Relaxed structures: Al2AsSb

One point defect at a time was put into Al2AsSb: As-on-Al antisite (site 6 of 6); Al-on-As antisite (site 2 of 3); As-on-Sb antisite (site 3 of 3). The perfect cell has 48 atoms. Its lattice was held, and the atoms relaxed.

A neutral As-on-Al antisite (site 6 of 6) in Al2AsSb (P3m1), 48-atom cell, spin-polarized, relaxed in r2SCAN (our DFT code):
{"group": "P3m1", "cell": {"a": 8.358, "c": 20.697}, "sites": [["Al", "1a", 0, 0, 0.5088], ["Al", "1a", 0, 0, 0.8435], ["Al", "1b", "1/3", "2/3", 0.3318], ["Al", "1b", "1/3", "2/3", 0.6644], ["Al", "1b", "1/3", "2/3", 0.9968], ["Al", "3d", 0, 0.5, 0.8402], ["Al", "3d", 0.0006, 0.5003, 0.5098], ["Al", "3d", 0.0024, 0.5012, 0.1528], ["Al", "3d", 0.3317, 0.1659, 0.6645], ["Al", "3d", 0.3339, 0.1669, 0.9954], ["Al", "3d", 0.3358, 0.1679, 0.334], ["As", "1a", 0, 0, 0.023], ["As", "1a", 0, 0, 0.1542], ["As", "1b", "1/3", "2/3", 0.5453], ["As", "1b", "1/3", "2/3", 0.8772], ["As", "3d", 0.3329, 0.1665, 0.545], ["As", "3d", 0.3362, 0.1681, 0.8762], ["As", "3d", 0.5002, 0.0005, 0.0337], ["Sb", "1a", 0, 0, 0.3795], ["Sb", "1a", 0, 0, 0.7139], ["Sb", "1b", "1/3", "2/3", 0.2029], ["Sb", "3d", 0, 0.5, 0.7118], ["Sb", "3d", 0.0019, 0.5009, 0.3811], ["Sb", "3d", 0.3438, 0.1719, 0.2058]]}

A neutral As-on-Al antisite (site 6 of 6) in Al2AsSb (P3m1), 48-atom cell, spin-polarized, relaxed in PBEsol (VASP):
{"group": "P3m1", "cell": {"a": 8.353, "c": 20.672}, "sites": [["Al", "1a", 0, 0, 0.509], ["Al", "1a", 0, 0, 0.8431], ["Al", "1b", "1/3", "2/3", 0.3325], ["Al", "1b", "1/3", "2/3", 0.6647], ["Al", "1b", "1/3", "2/3", 0.9957], ["Al", "3d", 0.0005, 0.5003, 0.5105], ["Al", "3d", 0.0048, 0.5024, 0.1515], ["Al", "3d", 0.332, 0.166, 0.6643], ["Al", "3d", 0.3345, 0.1672, 0.9962], ["Al", "3d", 0.3358, 0.1679, 0.3332], ["Al", "3d", 0.5001, 0.0002, 0.841], ["As", "1a", 0, 0, 0.0279], ["As", "1a", 0, 0, 0.155], ["As", "1b", "1/3", "2/3", 0.5453], ["As", "1b", "1/3", "2/3", 0.8764], ["As", "3d", 0.0005, 0.5002, 0.0327], ["As", "3d", 0.3328, 0.1664, 0.5447], ["As", "3d", 0.3344, 0.1672, 0.8768], ["Sb", "1a", 0, 0, 0.3791], ["Sb", "1a", 0, 0, 0.7138], ["Sb", "1b", "1/3", "2/3", 0.2035], ["Sb", "3d", 0.0013, 0.5006, 0.3811], ["Sb", "3d", 0.3476, 0.1738, 0.2045], ["Sb", "3d", 0.5003, 0.0005, 0.7123]]}

A neutral Al-on-As antisite (site 2 of 3) in Al2AsSb (P3m1), 48-atom cell, relaxed in r2SCAN (our DFT code):
{"group": "P3m1", "cell": {"a": 8.358, "c": 20.697}, "sites": [["Al", "1a", 0, 0, 0.3318], ["Al", "1a", 0, 0, 0.5467], ["Al", "1a", 0, 0, 0.6666], ["Al", "1a", 0, 0, 0.9972], ["Al", "1c", "2/3", "1/3", 0.1523], ["Al", "1c", "2/3", "1/3", 0.509], ["Al", "1c", "2/3", "1/3", 0.8421], ["Al", "3d", 0.0015, 0.5007, 0.6646], ["Al", "3d", 0.166, 0.3321, 0.1532], ["Al", "3d", 0.1678, 0.3356, 0.8433], ["Al", "3d", 0.1707, 0.3414, 0.5059], ["Al", "3d", 0.5002, 0.0004, 0.9981], ["Al", "3d", 0.5012, 0.0024, 0.3287], ["As", "1a", 0, 0, 0.8782], ["As", "1c", "2/3", "1/3", 0.0341], ["As", "3d", 0.1664, 0.3328, 0.0344], ["As", "3d", 0.5001, 0.0002, 0.545], ["As", "3d", 0.5005, 0.0011, 0.8794], ["Sb", "1a", 0, 0, 0.2031], ["Sb", "1c", "2/3", "1/3", 0.3792], ["Sb", "1c", "2/3", "1/3", 0.7128], ["Sb", "3d", 0.1677, 0.3354, 0.7154], ["Sb", "3d", 0.1692, 0.3383, 0.3775], ["Sb", "3d", 0.5004, 0.0008, 0.2009]]}

A neutral Al-on-As antisite (site 2 of 3) in Al2AsSb (P3m1), 48-atom cell, relaxed in PBEsol (VASP):
{"group": "P3m1", "cell": {"a": 8.353, "c": 20.672}, "sites": [["Al", "1a", 0, 0, 0.3326], ["Al", "1a", 0, 0, 0.5453], ["Al", "1a", 0, 0, 0.6654], ["Al", "1a", 0, 0, 0.997], ["Al", "1c", "2/3", "1/3", 0.1519], ["Al", "1c", "2/3", "1/3", 0.5095], ["Al", "1c", "2/3", "1/3", 0.8424], ["Al", "3d", 0.0015, 0.5008, 0.6645], ["Al", "3d", 0.1657, 0.3314, 0.153], ["Al", "3d", 0.1679, 0.3357, 0.8436], ["Al", "3d", 0.1704, 0.3407, 0.5066], ["Al", "3d", 0.5001, 0.0003, 0.9983], ["Al", "3d", 0.5014, 0.0028, 0.3285], ["As", "1a", 0, 0, 0.8778], ["As", "1c", "2/3", "1/3", 0.0336], ["As", "3d", 0.1663, 0.3326, 0.034], ["As", "3d", 0.5, 0.0001, 0.5449], ["As", "3d", 0.5006, 0.0011, 0.8793], ["Sb", "1a", 0, 0, 0.2038], ["Sb", "1c", "2/3", "1/3", 0.3797], ["Sb", "1c", "2/3", "1/3", 0.713], ["Sb", "3d", 0.1673, 0.3347, 0.7154], ["Sb", "3d", 0.1697, 0.3394, 0.378], ["Sb", "3d", 0.5004, 0.0008, 0.2008]]}

A neutral As-on-Sb antisite (site 3 of 3) in Al2AsSb (P3m1), 48-atom cell, relaxed in r2SCAN (our DFT code):
{"group": "P3m1", "cell": {"a": 8.358, "c": 20.697}, "sites": [["Al", "1a", 0, 0, 0.3222], ["Al", "1a", 0, 0, 0.6643], ["Al", "1a", 0, 0, 0.9978], ["Al", "1c", "2/3", "1/3", 0.1549], ["Al", "1c", "2/3", "1/3", 0.5079], ["Al", "1c", "2/3", "1/3", 0.8423], ["Al", "3d", 0.0003, 0.5001, 0.6635], ["Al", "3d", 0.0003, 0.5002, 0.9995], ["Al", "3d", 0.1598, 0.3196, 0.1569], ["Al", "3d", 0.1657, 0.3314, 0.5066], ["Al", "3d", 0.1669, 0.3339, 0.842], ["Al", "3d", 0.5002, 0.0003, 0.331], ["As", "1a", 0, 0, 0.2004], ["As", "1a", 0, 0, 0.5445], ["As", "1a", 0, 0, 0.8782], ["As", "1c", "2/3", "1/3", 0.0354], ["As", "3d", 0.0004, 0.5002, 0.8793], ["As", "3d", 0.0009, 0.5004, 0.5435], ["As", "3d", 0.1655, 0.3311, 0.0367], ["Sb", "1c", "2/3", "1/3", 0.3792], ["Sb", "1c", "2/3", "1/3", 0.7125], ["Sb", "3d", 0.0006, 0.5003, 0.2025], ["Sb", "3d", 0.1643, 0.3285, 0.3767], ["Sb", "3d", 0.1669, 0.3338, 0.7126]]}

A neutral As-on-Sb antisite (site 3 of 3) in Al2AsSb (P3m1), 48-atom cell, relaxed in PBEsol (VASP):
{"group": "P3m1", "cell": {"a": 8.353, "c": 20.672}, "sites": [["Al", "1a", 0, 0, 0.3218], ["Al", "1a", 0, 0, 0.6645], ["Al", "1a", 0, 0, 0.9977], ["Al", "1c", "2/3", "1/3", 0.1547], ["Al", "1c", "2/3", "1/3", 0.5082], ["Al", "1c", "2/3", "1/3", 0.8425], ["Al", "3d", 0.0003, 0.5001, 0.6634], ["Al", "3d", 0.0004, 0.5002, 0.9997], ["Al", "3d", 0.1598, 0.3195, 0.1567], ["Al", "3d", 0.1656, 0.3312, 0.5068], ["Al", "3d", 0.167, 0.334, 0.8422], ["Al", "3d", 0.5001, 0.0002, 0.3311], ["As", "1a", 0, 0, 0.2001], ["As", "1a", 0, 0, 0.5446], ["As", "1a", 0, 0, 0.8779], ["As", "1c", "2/3", "1/3", 0.0351], ["As", "3d", 0.0003, 0.5002, 0.8793], ["As", "3d", 0.001, 0.5005, 0.5432], ["As", "3d", 0.1655, 0.3311, 0.0364], ["Sb", "1c", "2/3", "1/3", 0.3794], ["Sb", "1c", "2/3", "1/3", 0.7126], ["Sb", "3d", 0.0009, 0.5004, 0.2025], ["Sb", "3d", 0.164, 0.3279, 0.3768], ["Sb", "3d", 0.167, 0.334, 0.7128]]}
